Relaxed structures: IrSi2

Films of IrSi2 with (111) faces were cut to different thicknesses. Each has the bulk's composition, and bare surfaces. The in-plane lattice was held at the bulk's, and all atoms relaxed.

The (111) surface of IrSi2 (Fm-3m), 6.6 Å film, relaxed in r2SCAN (VASP):
6
Lattice="4.016 0 0 -2.008 3.478 0 0 0 17.9136" pbc="T T F"
Si 0 0 6.672
Ir 2.008 1.159 7.352
Si 0 2.319 8.162
Si 2.008 1.159 9.751
Ir 0 2.319 10.562
Si 0 0 11.242

The (111) surface of IrSi2 (Fm-3m), 6.6 Å film, relaxed in PBEsol (Quantum ESPRESSO):
6
Lattice="4.0119 0 0 -2.006 3.4744 0 0 0 17.9136" pbc="T T F"
Si 0 0 6.672
Ir 2.006 1.158 7.351
Si 0 2.316 8.166
Si 2.006 1.158 9.747
Ir 0 2.316 10.562
Si 0 0 11.241

The (111) surface of IrSi2 (Fm-3m), 9.8 Å film, relaxed in r2SCAN (VASP):
9
Lattice="4.016 0 0 -2.008 3.478 0 0 0 21.1893" pbc="T T F"
Si 0 0 6.569
Ir 2.008 1.159 7.269
Si 0 2.319 8.151
Si 2.008 1.159 9.683
Ir 0 2.319 10.595
Si 0 0 11.506
Si 0 2.319 13.038
Ir 0 0 13.92
Si 2.008 1.159 14.62

The (111) surface of IrSi2 (Fm-3m), 9.8 Å film, relaxed in PBEsol (Quantum ESPRESSO):
9
Lattice="4.0119 0 0 -2.006 3.4744 0 0 0 21.1893" pbc="T T F"
Si 0 0 6.577
Ir 2.006 1.158 7.27
Si 0 2.316 8.145
Si 2.006 1.158 9.688
Ir 0 2.316 10.595
Si 0 0 11.501
Si 0 2.316 13.044
Ir 0 0 13.92
Si 2.006 1.158 14.612

The (111) surface of IrSi2 (Fm-3m), 13.1 Å film, relaxed in r2SCAN (VASP):
12
Lattice="4.016 0 0 -2.008 3.478 0 0 0 24.465" pbc="T T F"
Si 0 0 6.675
Ir 2.008 1.159 7.349
Si 0 2.319 8.159
Si 2.008 1.159 9.764
Ir 0 2.319 10.593
Si 0 0 11.404
Si 0 2.319 13.061
Ir 0 0 13.872
Si 2.008 1.159 14.701
Si 0 0 16.306
Ir 2.008 1.159 17.116
Si 0 2.319 17.79

The (111) surface of IrSi2 (Fm-3m), 13.1 Å film, relaxed in PBEsol (Quantum ESPRESSO):
12
Lattice="4.0119 0 0 -2.006 3.4744 0 0 0 24.465" pbc="T T F"
Si 0 0 6.694
Ir 2.006 1.158 7.366
Si 0 2.316 8.17
Si 2.006 1.158 9.776
Ir 0 2.316 10.603
Si 0 0 11.402
Si 0 2.316 13.063
Ir 0 0 13.862
Si 2.006 1.158 14.689
Si 0 0 16.295
Ir 2.006 1.158 17.099
Si 0 2.316 17.771

The (111) surface of IrSi2 (Fm-3m), 16.4 Å film, relaxed in r2SCAN (VASP):
15
Lattice="4.016 0 0 -2.008 3.478 0 0 0 27.7407" pbc="T T F"
Si 0 0 6.662
Ir 2.008 1.159 7.33
Si 0 2.319 8.155
Si 2.008 1.159 9.743
Ir 0 2.319 10.594
Si 0 0 11.415
Si 0 2.319 13.061
Ir 0 0 13.87
Si 2.008 1.159 14.679
Si 0 0 16.326
Ir 2.008 1.159 17.147
Si 0 2.319 17.997
Si 2.008 1.159 19.586
Ir 0 2.319 20.41
Si 0 0 21.079

The (111) surface of IrSi2 (Fm-3m), 16.4 Å film, relaxed in PBEsol (Quantum ESPRESSO):
15
Lattice="4.0119 0 0 -2.006 3.4744 0 0 0 27.7407" pbc="T T F"
Si 0 0 6.664
Ir 2.006 1.158 7.332
Si 0 2.316 8.164
Si 2.006 1.158 9.745
Ir 0 2.316 10.6
Si 0 0 11.418
Si 0 2.316 13.063
Ir 0 0 13.87
Si 2.006 1.158 14.678
Si 0 0 16.322
Ir 2.006 1.158 17.141
Si 0 2.316 17.996
Si 2.006 1.158 19.577
Ir 0 2.316 20.409
Si 0 0 21.077
